Relaxed structures: Ni2Ge

The amount of Si in Ni2Ge was varied, by putting it in place of one Ge atom in cells of 24 and 12 atoms. In each cell the atoms and the lattice relaxed.

Si substituting for Ge in Ni2Ge (Pnma), 12.5% Si, relaxed in PBE (VASP):
24
Lattice="-5.1349 3.8296 -0.0077 5.1349 3.8296 0.0077 -0.0109 3.8296 -7.2489" pbc="T T T"
Ni -1.683 6.702 -6.812
Ni 3.376 6.702 -6.791
Ge -4.054 6.702 -6.443
Si 1.077 6.702 -6.422
Ni -0.207 4.823 -5.756
Ni -0.207 8.58 -5.756
Ni 2.333 4.813 -5.147
Ni 2.333 8.591 -5.147
Ge -1.5 6.702 -4.45
Ge 3.666 6.702 -4.44
Ni 0.896 2.872 -4.06
Ni 0.873 6.702 -4.107
Ni -0.883 4.789 -3.193
Ni -0.883 8.615 -3.193
Ge -3.657 4.778 -2.806
Ge 1.478 4.796 -2.799
Ni -2.342 2.872 -2.116
Ni -2.347 6.702 -2.116
Ni 0.229 2.872 -1.464
Ni 0.23 6.702 -1.509
Ge -1.096 4.796 -0.818
Ge 4.039 4.778 -0.81
Ni 1.666 4.749 -0.412
Ni -3.469 4.825 -0.42

Si substituting for Ge in Ni2Ge (Pnma), 25% Si, relaxed in PBE (VASP):
12
Lattice="0 -3.8016 0 -5.1497 0 -0.0114 -0.0164 0 -7.2222" pbc="T T T"
Ni -1.769 -0.95 -6.78
Si -4.063 -0.95 -6.409
Ni -0.197 -2.851 -5.759
Ni -2.826 -2.851 -5.142
Ge -1.487 -0.95 -4.443
Ni -4.272 -0.95 -4.1
Ni -0.873 -2.851 -3.189
Ge -3.673 -2.851 -2.789
Ni -2.344 -0.95 -2.12
Ni -4.904 -0.95 -1.454
Ge -1.109 -2.851 -0.82
Ni -3.48 -2.851 -0.398
